Relaxed structures: Ga2NP

In Ga2NP, one N atom in 8 was replaced by C or As. All runs used one cell of 32 atoms, in which the atoms and the lattice relaxed.

Ga2NP (P-4m2), relaxed in r2SCAN (VASP):
{"group": "P-4m2", "cell": {"a": 3.555, "c": 9.723}, "sites": [["Ga", "1a", 0, 0, 0], ["Ga", "1d", 0, 0, 0.5], ["Ga", "2f", 0.5, 0.5, 0.2031], ["N", "2g", 0, 0.5, 0.9017], ["P", "2g", 0, 0.5, 0.352]]}

C substituting for N in Ga2NP (P-4m2), 1 in 8, relaxed in r2SCAN (VASP):
32
Lattice="0 6.9638 0 -7.1145 0 0 3.5573 3.4819 9.946" pbc="T T T"
Ga -3.557 3.5 0.003
Ga 0 3.48 0.011
Ga -3.557 6.946 0.003
Ga 0 6.965 0.011
N -5.364 3.458 1.007
N -1.75 3.458 1.007
N -5.364 6.988 1.007
N -1.75 6.988 1.007
Ga -5.357 1.741 2.045
Ga -1.758 1.741 2.045
Ga -5.347 5.223 2.005
Ga -1.767 5.223 2.005
P -3.557 5.223 3.445
P -3.557 1.741 3.483
P 0 1.741 3.536
P 0 5.223 3.497
Ga -3.557 3.5 4.951
Ga 0 3.492 5.008
Ga -3.557 6.945 4.951
Ga 0 6.953 5.008
P -1.801 3.48 6.4
P 1.801 3.48 6.4
P -1.801 6.965 6.4
P 1.801 6.965 6.4
Ga -1.772 5.223 7.943
Ga 1.772 5.223 7.943
Ga -1.759 8.705 7.967
Ga 1.759 8.705 7.967
N -3.557 5.223 8.938
N -3.557 8.705 8.943
N 0 5.223 8.956
C 0 8.705 8.952

C substituting for N in Ga2NP (P-4m2), 1 in 8, relaxed in PBEsol (VASP):
32
Lattice="0 6.9404 0 -7.1006 0 0 3.5503 3.4702 9.9445" pbc="T T T"
Ga -3.55 3.487 0.003
Ga 0 3.467 0.012
Ga -3.55 6.923 0.003
Ga 0 6.943 0.012
N -5.354 3.446 1.003
N -1.747 3.446 1.003
N -5.354 6.965 1.003
N -1.747 6.965 1.003
Ga -5.349 1.735 2.041
Ga -1.752 1.735 2.041
Ga -5.337 5.205 1.997
Ga -1.763 5.205 1.997
P -3.55 5.205 3.438
P -3.55 1.735 3.479
P 0 1.735 3.536
P 0 5.205 3.495
Ga -3.55 3.49 4.949
Ga -3.55 6.92 4.949
Ga 0 3.481 5.012
Ga 0 6.929 5.012
P -1.8 3.467 6.401
P 1.8 3.467 6.401
P -1.8 6.944 6.401
P 1.8 6.944 6.401
Ga -1.768 5.205 7.947
Ga 1.768 5.205 7.947
Ga -1.758 8.676 7.974
Ga 1.758 8.676 7.974
N -3.55 5.205 8.937
N -3.55 8.676 8.943
N 0 5.205 8.956
C 0 8.676 8.951

As substituting for N in Ga2NP (P-4m2), 1 in 8, relaxed in r2SCAN (VASP):
32
Lattice="0 7.2054 0 -7.2133 0 0 3.6067 3.6027 9.8966" pbc="T T T"
Ga 0 0.036 0.026
Ga 0 3.567 0.026
Ga -3.607 0.189 0.169
Ga -3.607 3.414 0.169
N -5.468 3.543 1.053
N -1.745 3.543 1.053
N -5.468 7.265 1.053
N -1.745 7.265 1.053
Ga -5.446 5.404 2
Ga -1.767 5.404 2
Ga -5.479 1.801 2.118
Ga -1.735 1.801 2.118
P -3.607 5.404 3.356
P -3.607 1.801 3.489
P 0 5.404 3.506
P 0 1.801 3.614
Ga -3.607 3.673 4.846
Ga -3.607 7.135 4.846
Ga 0 3.624 4.988
Ga 0 7.184 4.988
P -1.861 3.663 6.345
P 1.861 3.663 6.345
P -1.861 7.145 6.345
P 1.861 7.145 6.345
Ga -2.075 9.007 7.663
Ga 2.075 9.007 7.663
Ga -1.821 5.404 7.891
Ga 1.821 5.404 7.891
As 0 9.007 8.825
N -3.607 5.404 8.914
N 0 5.404 8.94
N -3.607 9.007 8.912

As substituting for N in Ga2NP (P-4m2), 1 in 8, relaxed in PBEsol (VASP):
32
Lattice="0 7.1881 0 -7.1969 0 0 3.5984 3.5941 9.8689" pbc="T T T"
Ga 0 0.036 0.025
Ga 0 3.559 0.025
Ga -3.598 0.189 0.174
Ga -3.598 3.405 0.174
N -5.457 3.535 1.048
N -1.74 3.535 1.048
N -5.457 7.247 1.048
N -1.74 7.247 1.048
Ga -5.435 5.391 1.984
Ga -1.762 5.391 1.984
Ga -5.469 1.797 2.109
Ga -1.728 1.797 2.109
P -3.598 5.391 3.336
P -3.598 1.797 3.478
P 0 5.391 3.495
P 0 1.797 3.609
Ga -3.598 3.67 4.828
Ga -3.598 7.112 4.828
Ga 0 3.617 4.978
Ga 0 7.165 4.978
P -1.86 3.66 6.33
P 1.86 3.66 6.33
P -1.86 7.122 6.33
P 1.86 7.122 6.33
Ga -2.082 8.985 7.639
Ga 2.082 8.985 7.639
Ga -1.815 5.391 7.882
Ga 1.815 5.391 7.882
As 0 8.985 8.791
N -3.598 5.391 8.893
N 0 5.391 8.919
N -3.598 8.985 8.894
